Relaxed structures: Cu2Al3

In Cu2Al3, one Al atom in 18 (11-fold site) was replaced by Fe or Ni. All runs used one cell of 30 atoms, in which the atoms and the lattice relaxed.

Fe substituting for Al (11-fold site) in Cu2Al3 (P-3m1), 1 in 18, spin-polarized, relaxed in r2SCAN (VASP):
{"group": "P31m", "cell": {"a": 7.12, "c": 9.862}, "sites": [["Al", "1a", 0, 0, 0.8243], ["Al", "2b", "1/3", "2/3", 0.3223], ["Al", "2b", "1/3", "2/3", 0.8234], ["Al", "3c", 0, 0.3157, 0.4801], ["Al", "3c", 0, 0.3346, 0.0048], ["Al", "3c", 0, 0.6656, 0.6767], ["Al", "3c", 0, 0.6835, 0.1841], ["Cu", "1a", 0, 0, 0.0726], ["Cu", "1a", 0, 0, 0.5824], ["Cu", "2b", "1/3", "2/3", 0.0782], ["Cu", "2b", "1/3", "2/3", 0.5747], ["Cu", "3c", 0, 0.6479, 0.4275], ["Cu", "3c", 0, 0.6654, 0.9256], ["Fe", "1a", 0, 0, 0.3269]]}

Fe substituting for Al (11-fold site) in Cu2Al3 (P-3m1), 1 in 18, spin-polarized, relaxed in PBEsol (VASP):
{"group": "P31m", "cell": {"a": 7.116, "c": 9.833}, "sites": [["Al", "1a", 0, 0, 0.1766], ["Al", "2b", "1/3", "2/3", 0.177], ["Al", "2b", "1/3", "2/3", 0.6798], ["Al", "3c", 0, 0.3023, 0.8092], ["Al", "3c", 0, 0.3357, 0.3206], ["Al", "3c", 0, 0.6641, 0.9932], ["Al", "3c", 0, 0.6919, 0.5348], ["Cu", "1a", 0, 0, 0.4181], ["Cu", "1a", 0, 0, 0.932], ["Cu", "2b", "1/3", "2/3", 0.4275], ["Cu", "2b", "1/3", "2/3", 0.9232], ["Cu", "3c", 0, 0.3348, 0.0695], ["Cu", "3c", 0, 0.3566, 0.5678], ["Fe", "1a", 0, 0, 0.673]]}

Fe substituting for Al (11-fold site) in Cu2Al3 (P-3m1), 1 in 18, spin-polarized, relaxed in BEEF-vdW (VASP):
{"group": "P31m", "cell": {"a": 7.211, "c": 9.983}, "sites": [["Al", "1a", 0, 0, 0.8242], ["Al", "2b", "1/3", "2/3", 0.3207], ["Al", "2b", "1/3", "2/3", 0.8228], ["Al", "3c", 0, 0.3101, 0.4679], ["Al", "3c", 0, 0.3348, 0.0067], ["Al", "3c", 0, 0.6651, 0.6792], ["Al", "3c", 0, 0.6919, 0.1887], ["Cu", "1a", 0, 0, 0.071], ["Cu", "1a", 0, 0, 0.583], ["Cu", "2b", "1/3", "2/3", 0.0782], ["Cu", "2b", "1/3", "2/3", 0.5742], ["Cu", "3c", 0, 0.6444, 0.4305], ["Cu", "3c", 0, 0.6648, 0.928], ["Fe", "1a", 0, 0, 0.3264]]}

Ni substituting for Al (11-fold site) in Cu2Al3 (P-3m1), 1 in 18, relaxed in r2SCAN (VASP):
{"group": "P31m", "cell": {"a": 7.106, "c": 9.833}, "sites": [["Al", "1a", 0, 0, 0.1774], ["Al", "2b", "1/3", "2/3", 0.1765], ["Al", "2b", "1/3", "2/3", 0.6786], ["Al", "3c", 0, 0.3054, 0.8124], ["Al", "3c", 0, 0.3339, 0.3226], ["Al", "3c", 0, 0.6637, 0.9955], ["Al", "3c", 0, 0.6861, 0.5245], ["Cu", "1a", 0, 0, 0.4188], ["Cu", "1a", 0, 0, 0.9309], ["Cu", "2b", "1/3", "2/3", 0.4259], ["Cu", "2b", "1/3", "2/3", 0.9214], ["Cu", "3c", 0, 0.3331, 0.0728], ["Cu", "3c", 0, 0.3517, 0.571], ["Ni", "1a", 0, 0, 0.6715]]}

Ni substituting for Al (11-fold site) in Cu2Al3 (P-3m1), 1 in 18, relaxed in PBEsol (VASP):
{"group": "P31m", "cell": {"a": 7.106, "c": 9.825}, "sites": [["Al", "1a", 0, 0, 0.8222], ["Al", "2b", "1/3", "2/3", 0.3204], ["Al", "2b", "1/3", "2/3", 0.8229], ["Al", "3c", 0, 0.313, 0.4739], ["Al", "3c", 0, 0.3366, 0.0049], ["Al", "3c", 0, 0.6658, 0.6781], ["Al", "3c", 0, 0.6961, 0.1887], ["Cu", "1a", 0, 0, 0.0684], ["Cu", "1a", 0, 0, 0.5809], ["Cu", "2b", "1/3", "2/3", 0.0775], ["Cu", "2b", "1/3", "2/3", 0.5728], ["Cu", "3c", 0, 0.6475, 0.43], ["Cu", "3c", 0, 0.6671, 0.9286], ["Ni", "1a", 0, 0, 0.3287]]}

Ni substituting for Al (11-fold site) in Cu2Al3 (P-3m1), 1 in 18, relaxed in BEEF-vdW (VASP):
{"group": "P31m", "cell": {"a": 7.195, "c": 9.981}, "sites": [["Al", "1a", 0, 0, 0.1774], ["Al", "2b", "1/3", "2/3", 0.1771], ["Al", "2b", "1/3", "2/3", 0.6792], ["Al", "3c", 0, 0.3062, 0.8121], ["Al", "3c", 0, 0.3338, 0.3218], ["Al", "3c", 0, 0.6639, 0.995], ["Al", "3c", 0, 0.6868, 0.5261], ["Cu", "1a", 0, 0, 0.4179], ["Cu", "1a", 0, 0, 0.9302], ["Cu", "2b", "1/3", "2/3", 0.4255], ["Cu", "2b", "1/3", "2/3", 0.921], ["Cu", "3c", 0, 0.3333, 0.0732], ["Cu", "3c", 0, 0.3527, 0.571], ["Ni", "1a", 0, 0, 0.6716]]}
